Monoclinic Zn6Te5O from first principles

Zn6Te5O was derived from ZnO (R3m) by replacing 83.3% of the O by S in an ordered pattern, then replacing S by Te.

Method
We optimised the atoms and lattice with plane-wave r2SCAN in our DFT code, keeping the symmetry. For comparison we relaxed it with the hybrid HSE06 (our DFT code) and PBEsol (our DFT code).

Computing times, on virtual CPUs of a shared AMD EPYC server
Method | k-points | One run
r2SCAN (our DFT code) | 6×4×3 | 3.4 min on 1 CPU
PBEsol (our DFT code) | 6×4×3 | 89 s on 1 CPU
r2SCAN+D4 (VASP) | 6×4×3 | not given
HSE06 (our DFT code) | 4×3×2 | 1.7 min on 2 CPUs
r2SCAN50+SOC (our DFT code) | 4×3×2 | 5.7 min on 16 CPUs
One run is the wall time to compute the 12-atom cell from scratch, at fixed geometry with those k-points, plus any analysis of its bands, orbitals and charges, which differs between methods. Semilocal runs correct the energies, forces and stresses of HSE06 (our DFT code) and r2SCAN50+SOC (our DFT code) for a coarse k-mesh, and a single run's time leaves them out.

A machine-learned potential finds that this structure, once disturbed, distorts and gains at least 39 meV per atom. Spin-orbit coupling is left out of the properties listed below, though the crystal holds Te. The HSE06 k-mesh is coarse, which can put its gap about 0.1 eV off.

Properties
Property | Method and value
Band gap (eV) | r2SCAN gives 0.00, HSE06 gives 0.40, PBEsol gives 0.00
Formation energy (eV/atom) | r2SCAN gives −0.577, HSE06 gives −0.608, PBEsol gives −0.431
Volume per atom (Å³) | r2SCAN gives 25.39, HSE06 gives 25.79, PBEsol gives 24.80
Harmonic-mean electron mass (m_e) | HSE06 gives 0.118
Harmonic-mean hole mass (m_e) | HSE06 gives 0.24
Highest TO phonon at Γ (cm⁻¹) | r2SCAN gives 458, PBEsol gives 449

It has no band gap in r2SCAN.

Stability
At 0 K, r2SCAN finds it unstable, with imaginary vibration at the zone centre (down to 182i cm⁻¹).

Structure
Monoclinic, Pm (No. 6), with a = 7.178 Å, b = 4.195 Å, c = 10.395 Å, β = 103.2°
O 1b (0.590, 1/2, 0.2504)
Te 1a (0.072, 0, 0.2520), 1b (0.793, 1/2, 0.9217), 1a (0.327, 0, 0.9357), 1b (0.031, 1/2, 0.5812), 1a (0.536, 0, 0.5620)
Zn 1a (0.998, 0, 0.9966), 1b (0.518, 1/2, 0.0559), 1b (0.723, 1/2, 0.6680), 1a (0.236, 0, 0.6682), 1a (0.474, 0, 0.3020), 1b (0.874, 1/2, 0.3155)